Cs4Hg2AsSb (Amm2)

Cs4Hg2AsSb was derived from Cs4Au2AsSb (Amm2) by replacing Au by Hg.

Method
The geometry is from r2SCAN (VASP, 450 eV cutoff) under symmetry constraints. Values from PBEsol (VASP) and the machine-learned potential PET-OMat-S follow a separate relaxation.

Computing times, on virtual CPUs of a shared Intel Xeon server
Method | k-points | One run
r2SCAN (VASP) | 5×6×6 | not given
r2SCAN (GPAW) | 5×6×6 | 11 min on 8 CPUs
PBEsol (VASP) | 5×6×6 | not given
TASK (VASP) | 5×6×6 | not given
HSE06 (VASP) | 3×3×3 | not given
PET-OMat-S | n/a | under 1 s on 1 CPU
One run is the wall time to compute the 8-atom cell from scratch, at fixed geometry with those k-points, plus any analysis of its bands, orbitals and charges, which differs between methods.

A machine-learned potential finds that this structure, once disturbed, distorts and gains at least 65 meV per atom.

Structure
The crystal is orthorhombic (Amm2). Its primitive cell in POSCAR format:
Cs4Hg2AsSb
1.0
7.7516 0 0
0 5.7277 4.1564
0 -5.7277 4.1564
As Sb Cs Hg
1 1 4 2
Direct
0.5 0.9562 0.9562
0 0.5093 0.5093
0 0.1427 0.8201
0 0.8201 0.1427
0.5 0.4897 0.1233
0.5 0.1233 0.4897
0.3182 0.6655 0.6655
0.6818 0.6655 0.6655

Properties
Property | Method and value
Formation energy (eV/atom) | r2SCAN gives −0.404, PBEsol gives −0.311, PET-OMat-S gives −0.304
Volume per atom (Å³) | r2SCAN gives 46.13, PBEsol gives 43.72, PET-OMat-S gives 46.72

It has no band gap in r2SCAN.

Stability
At 0 K, PET-OMat-S finds it unstable, with imaginary vibration at the zone centre (down to 37i cm⁻¹).